Relaxed structures: LiOH

Sheets with different numbers of (001) layers were taken from layered LiOH, stacked as in the bulk. Each sheet stands free in vacuum, and its atoms and in-plane lattice relaxed.

LiOH (P4/nmm), relaxed in PBEsol+D3(BJ) (VASP):
{"group": "P4/nmm", "origin": 2, "cell": {"a": 3.476, "c": 3.947}, "sites": [["H", "2c", 0.25, 0.25, 0.4588], ["Li", "2a", 0.25, 0.75, 0], ["O", "2c", 0.25, 0.25, 0.2123]]}

A sheet of LiOH (P4/nmm), 1 layer, relaxed in PBEsol+D3(BJ) (VASP):
6
Lattice="3.4972 0 0 0 3.4972 0 0 0 16.6144" pbc="T T F"
H 1.749 0 6.486
O 1.749 0 7.455
Li 0 0 8.307
Li 1.749 1.749 8.307
O 0 1.749 9.159
H 0 1.749 10.129

A sheet of LiOH (P4/nmm), 2 layers, relaxed in PBEsol+D3(BJ) (VASP):
12
Lattice="3.4774 0 0 0 3.4774 0 0 0 20.7093" pbc="T T F"
H 1.739 0 6.481
O 1.739 0 7.451
Li 0 0 8.305
Li 1.739 1.739 8.305
O 0 1.739 9.16
H 0 1.739 10.133
H 1.739 0 10.577
O 1.739 0 11.55
Li 0 0 12.404
Li 1.739 1.739 12.404
O 0 1.739 13.259
H 0 1.739 14.228

A sheet of LiOH (P4/nmm), 3 layers, relaxed in r2SCAN+D3(BJ) (our DFT code):
18
Lattice="3.492 0 0 0 3.492 0 0 0 24.8042" pbc="T T F"
H 1.746 0 6.452
O 1.746 0 7.409
Li 0 0 8.255
Li 1.746 1.746 8.255
O 0 1.746 9.103
H 0 1.746 10.062
H 1.746 0 10.6
O 1.746 0 11.559
Li 0 0 12.402
Li 1.746 1.746 12.402
O 0 1.746 13.245
H 0 1.746 14.205
H 1.746 0 14.742
O 1.746 0 15.701
Li 0 0 16.55
Li 1.746 1.746 16.55
O 0 1.746 17.395
H 0 1.746 18.352

A sheet of LiOH (P4/nmm), 3 layers, relaxed in PBE+D3(BJ) (ABINIT):
18
Lattice="3.5177 0 0 0 3.5177 0 0 0 24.8042" pbc="T T F"
H 1.759 0 6.44
O 1.759 0 7.401
Li 0 0 8.254
Li 1.759 1.759 8.254
O 0 1.759 9.103
H 0 1.759 10.067
H 1.759 0 10.595
O 1.759 0 11.558
Li 0 0 12.402
Li 1.759 1.759 12.402
O 0 1.759 13.246
H 0 1.759 14.209
H 1.759 0 14.738
O 1.759 0 15.701
Li 0 0 16.551
Li 1.759 1.759 16.551
O 0 1.759 17.404
H 0 1.759 18.364

A sheet of LiOH (P4/nmm), 3 layers, relaxed in PBEsol+D3(BJ) (VASP):
18
Lattice="3.4723 0 0 0 3.4723 0 0 0 24.8042" pbc="T T F"
H 1.736 0 6.507
O 1.736 0 7.476
Li 0 0 8.332
Li 1.736 1.736 8.332
O 0 1.736 9.187
H 0 1.736 10.161
H 1.736 0 10.58
O 1.736 0 11.553
Li 0 0 12.402
Li 1.736 1.736 12.402
O 0 1.736 13.251
H 0 1.736 14.224
H 1.736 0 14.644
O 1.736 0 15.617
Li 0 0 16.473
Li 1.736 1.736 16.473
O 0 1.736 17.328
H 0 1.736 18.297

A sheet of LiOH (P4/nmm), 4 layers, relaxed in r2SCAN+D3(BJ) (our DFT code):
24
Lattice="3.4902 0 0 0 3.4902 0 0 0 28.8991" pbc="T T F"
H 1.745 0 6.436
O 1.745 0 7.393
Li 0 0 8.239
Li 1.745 1.745 8.239
O 0 1.745 9.088
H 0 1.745 10.048
H 1.745 0 10.583
O 1.745 0 11.543
Li 0 0 12.386
Li 1.745 1.745 12.386
O 0 1.745 13.229
H 0 1.745 14.189
H 1.745 0 14.71
O 1.745 0 15.67
Li 0 0 16.513
Li 1.745 1.745 16.513
O 0 1.745 17.356
H 0 1.745 18.316
H 1.745 0 18.851
O 1.745 0 19.811
Li 0 0 20.66
Li 1.745 1.745 20.66
O 0 1.745 21.506
H 0 1.745 22.463

A sheet of LiOH (P4/nmm), 4 layers, relaxed in PBEsol+D3(BJ) (VASP):
24
Lattice="3.4644 0 0 0 3.4644 0 0 0 28.8991" pbc="T T F"
H 1.732 0 6.444
O 1.732 0 7.413
Li 0 0 8.273
Li 1.732 1.732 8.273
O 0 1.732 9.136
H 0 1.732 10.109
H 1.732 0 10.567
O 1.732 0 11.54
Li 0 0 12.396
Li 1.732 1.732 12.396
O 0 1.732 13.253
H 0 1.732 14.226
H 1.732 0 14.673
O 1.732 0 15.646
Li 0 0 16.503
Li 1.732 1.732 16.503
O 0 1.732 17.359
H 0 1.732 18.332
H 1.732 0 18.791
O 1.732 0 19.763
Li 0 0 20.626
Li 1.732 1.732 20.626
O 0 1.732 21.487
H 0 1.732 22.455
